Relaxed structures: Ca4N2Se

Hydrostatic pressure was applied to Ca4N2Se. The atoms and the lattice relaxed at each pressure.

Ca4N2Se (Cmcm), relaxed in PBEsol (VASP):
{"group": "Cmcm", "cell": {"a": 3.697, "b": 12.109, "c": 12.076}, "sites": [["Ca", "4a", 0, 0, 0], ["Ca", "4c", 0, 0.4363, 0.75], ["Ca", "8f", 0, 0.2627, 0.1011], ["N", "8f", 0, 0.3632, 0.568], ["Se", "4c", 0, 0.1119, 0.75]]}

Ca4N2Se (Cmcm), at 5 GPa, relaxed in HSE06 (VASP):
{"group": "Cmcm", "cell": {"a": 3.651, "b": 11.973, "c": 11.896}, "sites": [["Ca", "4a", 0, 0, 0], ["Ca", "4c", 0, 0.4365, 0.75], ["Ca", "8f", 0, 0.2627, 0.1017], ["N", "8f", 0, 0.364, 0.5683], ["Se", "4c", 0, 0.1124, 0.75]]}

Ca4N2Se (Cmcm), at 5 GPa, relaxed in PBEsol (VASP):
{"group": "Cmcm", "cell": {"a": 3.622, "b": 11.84, "c": 11.817}, "sites": [["Ca", "4a", 0, 0, 0], ["Ca", "4c", 0, 0.4362, 0.75], ["Ca", "8f", 0, 0.2629, 0.1024], ["N", "8f", 0, 0.3643, 0.5673], ["Se", "4c", 0, 0.1127, 0.75]]}

Ca4N2Se (Cmcm), at 5 GPa, relaxed in r2SCAN (VASP):
{"group": "Cmcm", "cell": {"a": 3.657, "b": 11.978, "c": 11.894}, "sites": [["Ca", "4a", 0, 0, 0], ["Ca", "4c", 0, 0.4368, 0.75], ["Ca", "8f", 0, 0.2628, 0.1022], ["N", "8f", 0, 0.3643, 0.5677], ["Se", "4c", 0, 0.1123, 0.75]]}

Ca4N2Se (Cmcm), at 10 GPa, relaxed in HSE06 (VASP):
{"group": "Cmcm", "cell": {"a": 3.592, "b": 11.767, "c": 11.688}, "sites": [["Ca", "4a", 0, 0, 0], ["Ca", "4c", 0, 0.4364, 0.75], ["Ca", "8f", 0, 0.2628, 0.1027], ["N", "8f", 0, 0.3647, 0.5677], ["Se", "4c", 0, 0.1127, 0.75]]}

Ca4N2Se (Cmcm), at 10 GPa, relaxed in PBEsol (VASP):
{"group": "Cmcm", "cell": {"a": 3.565, "b": 11.624, "c": 11.615}, "sites": [["Ca", "4a", 0, 0, 0], ["Ca", "4c", 0, 0.4357, 0.75], ["Ca", "8f", 0, 0.2631, 0.1034], ["N", "8f", 0, 0.365, 0.5667], ["Se", "4c", 0, 0.1127, 0.75]]}

Ca4N2Se (Cmcm), at 10 GPa, relaxed in r2SCAN (VASP):
{"group": "Cmcm", "cell": {"a": 3.599, "b": 11.765, "c": 11.689}, "sites": [["Ca", "4a", 0, 0, 0], ["Ca", "4c", 0, 0.4364, 0.75], ["Ca", "8f", 0, 0.263, 0.1031], ["N", "8f", 0, 0.3649, 0.5671], ["Se", "4c", 0, 0.1125, 0.75]]}

Ca4N2Se (Cmcm), at 15 GPa, relaxed in HSE06 (VASP):
{"group": "Cmcm", "cell": {"a": 3.544, "b": 11.587, "c": 11.52}, "sites": [["Ca", "4a", 0, 0, 0], ["Ca", "4c", 0, 0.436, 0.75], ["Ca", "8f", 0, 0.263, 0.1035], ["N", "8f", 0, 0.3651, 0.5672], ["Se", "4c", 0, 0.1127, 0.75]]}

Ca4N2Se (Cmcm), at 15 GPa, relaxed in PBEsol (VASP):
{"group": "Cmcm", "cell": {"a": 3.518, "b": 11.438, "c": 11.452}, "sites": [["Ca", "4a", 0, 0, 0], ["Ca", "4c", 0, 0.4348, 0.75], ["Ca", "8f", 0, 0.2634, 0.1042], ["N", "8f", 0, 0.3654, 0.5661], ["Se", "4c", 0, 0.1124, 0.75]]}

Ca4N2Se (Cmcm), at 15 GPa, relaxed in r2SCAN (VASP):
{"group": "Cmcm", "cell": {"a": 3.551, "b": 11.582, "c": 11.521}, "sites": [["Ca", "4a", 0, 0, 0], ["Ca", "4c", 0, 0.4357, 0.75], ["Ca", "8f", 0, 0.2631, 0.104], ["N", "8f", 0, 0.3653, 0.5666], ["Se", "4c", 0, 0.1124, 0.75]]}

Ca4N2Se (Cmcm), at 20 GPa, relaxed in HSE06 (VASP):
{"group": "Cmcm", "cell": {"a": 3.503, "b": 11.426, "c": 11.374}, "sites": [["Ca", "4a", 0, 0, 0], ["Ca", "4c", 0, 0.4353, 0.75], ["Ca", "8f", 0, 0.2632, 0.1043], ["N", "8f", 0, 0.3654, 0.5667], ["Se", "4c", 0, 0.1124, 0.75]]}

Ca4N2Se (Cmcm), at 20 GPa, relaxed in PBEsol (VASP):
{"group": "Cmcm", "cell": {"a": 3.479, "b": 11.269, "c": 11.317}, "sites": [["Ca", "4a", 0, 0, 0], ["Ca", "4c", 0, 0.4335, 0.75], ["Ca", "8f", 0, 0.2637, 0.105], ["N", "8f", 0, 0.3656, 0.5655], ["Se", "4c", 0, 0.1118, 0.75]]}

Ca4N2Se (Cmcm), at 20 GPa, relaxed in r2SCAN (VASP):
{"group": "Cmcm", "cell": {"a": 3.511, "b": 11.419, "c": 11.379}, "sites": [["Ca", "4a", 0, 0, 0], ["Ca", "4c", 0, 0.4348, 0.75], ["Ca", "8f", 0, 0.2633, 0.1047], ["N", "8f", 0, 0.3656, 0.5659], ["Se", "4c", 0, 0.1119, 0.75]]}
